Relaxed structures: GaAl2PAs2

Films of GaAl2PAs2 with (001) faces were cut to different thicknesses. Each has the bulk's composition, and bare surfaces. Indices refer to the conventional cell of the ordered crystal (Immm). The in-plane lattice was held at the bulk's, and all atoms relaxed.

GaAl2PAs2 (Immm), relaxed in PBEsol (VASP):
{"group": "Immm", "cell": {"a": 3.603, "b": 5.175, "c": 11.328}, "sites": [["Al", "4j", 0, 0.5, 0.3468], ["As", "4i", 0, 0, 0.3253], ["Ga", "2d", 0, 0.5, 0], ["P", "2a", 0, 0, 0]]}

The (001) surface of GaAl2PAs2 (Immm), 5.7 Å film, relaxed in r2SCAN (VASP):
6
Lattice="5.1934 0 0 0 3.6275 0 0 0 16.9588" pbc="T T F"
As 0 0 6.523
Al 2.597 0 6.87
Ga 0 1.814 8.479
P 2.597 1.814 8.479
Al 2.597 0 10.089
As 0 0 10.436

The (001) surface of GaAl2PAs2 (Immm), 5.7 Å film, relaxed in PBEsol (VASP):
6
Lattice="5.1749 0 0 0 3.6034 0 0 0 16.9588" pbc="T T F"
As 0 0 6.502
Al 2.587 0 6.85
Ga 0 1.802 8.479
P 2.587 1.802 8.479
Al 2.587 0 10.109
As 0 0 10.457

The (001) surface of GaAl2PAs2 (Immm), 11.3 Å film, relaxed in r2SCAN (VASP):
12
Lattice="5.1934 0 0 0 3.6275 0 0 0 22.6226" pbc="T T F"
As 0 0 6.497
Al 2.597 0 7.019
Ga 0 1.814 8.274
P 2.597 1.814 8.523
As 0 0 10.359
Al 2.597 0 10.419
Al 0 1.814 12.203
As 2.597 1.814 12.263
P 0 0 14.1
Ga 2.597 0 14.349
Al 0 1.814 15.604
As 2.597 1.814 16.125

The (001) surface of GaAl2PAs2 (Immm), 11.3 Å film, relaxed in PBEsol (VASP):
12
Lattice="5.1749 0 0 0 3.6034 0 0 0 22.6226" pbc="T T F"
As 0 0 6.473
Al 2.587 0 7.003
Ga 0 1.802 8.278
P 2.587 1.802 8.551
As 0 0 10.35
Al 2.587 0 10.391
Al 0 1.802 12.231
As 2.587 1.802 12.273
P 0 0 14.072
Ga 2.587 0 14.344
Al 0 1.802 15.62
As 2.587 1.802 16.15

The (001) surface of GaAl2PAs2 (Immm), 17.0 Å film, relaxed in r2SCAN (VASP):
18
Lattice="5.1934 0 0 0 3.6275 0 0 0 28.2864" pbc="T T F"
As 0 0 6.507
Al 2.597 0 6.992
Ga 0 1.814 8.302
P 2.597 1.814 8.512
Al 2.597 0 10.349
As 0 0 10.403
As 2.597 1.814 12.191
Al 0 1.814 12.388
P 0 0 14.143
Ga 2.597 0 14.143
Al 0 1.814 15.898
As 2.597 1.814 16.095
As 0 0 17.883
Al 2.597 0 17.937
P 2.597 1.814 19.774
Ga 0 1.814 19.984
Al 2.597 0 21.294
As 0 0 21.779

The (001) surface of GaAl2PAs2 (Immm), 17.0 Å film, relaxed in PBEsol (VASP):
18
Lattice="5.1749 0 0 0 3.6034 0 0 0 28.2864" pbc="T T F"
As 0 0 6.492
Al 2.587 0 6.955
Ga 0 1.802 8.315
P 2.587 1.802 8.517
Al 2.587 0 10.316
As 0 0 10.407
As 2.587 1.802 12.187
Al 0 1.802 12.392
P 0 0 14.143
Ga 2.587 0 14.143
Al 0 1.802 15.894
As 2.587 1.802 16.099
As 0 0 17.879
Al 2.587 0 17.97
P 2.587 1.802 19.77
Ga 0 1.802 19.971
Al 2.587 0 21.331
As 0 0 21.794

The (001) surface of GaAl2PAs2 (Immm), 22.7 Å film, relaxed in r2SCAN (VASP):
24
Lattice="5.1934 0 0 0 3.6275 0 0 0 33.9502" pbc="T T F"
As 0 0 6.531
Al 2.597 0 7.025
Ga 0 1.814 8.324
P 2.597 1.814 8.54
As 0 0 10.408
Al 2.597 0 10.382
As 2.597 1.814 12.221
Al 0 1.814 12.363
P 0 0 14.136
Ga 2.597 0 14.181
Al 0 1.814 15.857
As 2.597 1.814 16.134
As 0 0 17.816
Al 2.597 0 18.094
Ga 0 1.814 19.769
P 2.597 1.814 19.814
Al 2.597 0 21.587
As 0 0 21.729
As 2.597 1.814 23.543
Al 0 1.814 23.568
P 0 0 25.41
Ga 2.597 0 25.626
Al 0 1.814 26.926
As 2.597 1.814 27.419

The (001) surface of GaAl2PAs2 (Immm), 22.7 Å film, relaxed in PBEsol (VASP):
24
Lattice="5.1749 0 0 0 3.6034 0 0 0 33.9502" pbc="T T F"
As 0 0 6.45
Al 2.587 0 6.957
Ga 0 1.802 8.27
P 2.587 1.802 8.519
Al 2.587 0 10.327
As 0 0 10.355
As 2.587 1.802 12.195
Al 0 1.802 12.316
P 0 0 14.092
Ga 2.587 0 14.184
Al 0 1.802 15.81
As 2.587 1.802 16.174
As 0 0 17.776
Al 2.587 0 18.14
Ga 0 1.802 19.766
P 2.587 1.802 19.859
Al 2.587 0 21.635
As 0 0 21.755
Al 0 1.802 23.623
As 2.587 1.802 23.595
P 0 0 25.431
Ga 2.587 0 25.681
Al 0 1.802 26.994
As 2.587 1.802 27.5
